Relaxed structures: TiOsP

The amount of Nb in TiOsP was varied, by putting it in place of one Ti atom in cells of 27 and 18 atoms. In each cell the atoms and the lattice relaxed.

TiOsP (P-62m), relaxed in LAK (VASP):
{"group": "P-62m", "cell": {"a": 6.257, "c": 3.719}, "sites": [["Os", "3f", 0, 0.2538, 0], ["P", "1b", 0, 0, 0.5], ["P", "2c", "1/3", "2/3", 0], ["Ti", "3g", 0, 0.583, 0.5]]}

Nb substituting for Ti in TiOsP (P-62m), 11.1% Nb, relaxed in PBEsol (VASP):
27
Lattice="3.0963 -5.3807 -3.7017 -6.2079 -0.0089 -3.7017 3.1105 5.3876 -3.6998" pbc="T T T"
P 0.016 0.029 -9.26
Os -0.781 -1.352 -7.452
P 3.097 -1.787 -7.393
Os 1.569 0.004 -7.371
Os -0.78 1.361 -7.371
P -3.096 1.789 -7.393
P 3.107 1.802 -7.38
P 0.007 3.591 -7.38
Nb -1.826 -3.163 -5.561
Ti 1.26 -2.241 -5.564
Ti -2.571 -0.029 -5.564
P -0.007 -0.012 -5.546
Ti 3.628 0.015 -5.545
Ti 1.298 2.249 -5.536
Ti -1.802 3.149 -5.545
Os 2.304 -4.031 -3.727
P 3.09 -1.794 -3.726
Os -0.777 -1.345 -3.674
Os -4.643 -0.02 -3.727
Os 1.573 0.005 -3.709
Os -0.782 1.365 -3.709
P -3.099 1.778 -3.726
Os 2.32 4.018 -3.687
P 0 -0.001 -1.852
Ti 1.292 2.238 -1.856
Ti 1.297 -2.251 -1.842
Ti -2.598 -0.002 -1.842

Nb substituting for Ti in TiOsP (P-62m), 16.7% Nb, relaxed in PBEsol (VASP):
{"group": "Amm2", "cell": {"a": 7.421, "b": 10.732, "c": 6.224}, "sites": [["Nb", "2a", 0, 0, 0.4119], ["Os", "4c", 0.253, 0, 0.7488], ["Os", "8f", 0.2515, 0.1266, 0.1262], ["P", "2a", 0, 0, 0.9985], ["P", "2b", 0.5, 0, 0.0028], ["P", "8f", 0.2515, 0.1673, 0.5001], ["Ti", "2b", 0.5, 0, 0.4181], ["Ti", "4d", 0, 0.2065, 0.7926], ["Ti", "4e", 0.5, 0.2091, 0.7903]]}

Nb substituting for Ti in TiOsP (P-62m), 16.7% Nb, relaxed in LAK (VASP):
{"group": "Amm2", "cell": {"a": 7.522, "b": 10.801, "c": 6.266}, "sites": [["Nb", "2a", 0, 0, 0.4125], ["Os", "4c", 0.2538, 0, 0.7473], ["Os", "8f", 0.2519, 0.1277, 0.1271], ["P", "2a", 0, 0, 0.9978], ["P", "2b", 0.5, 0, 0.004], ["P", "8f", 0.2519, 0.1675, 0.5002], ["Ti", "2b", 0.5, 0, 0.4197], ["Ti", "4d", 0, 0.2066, 0.7914], ["Ti", "4e", 0.5, 0.2098, 0.7897]]}
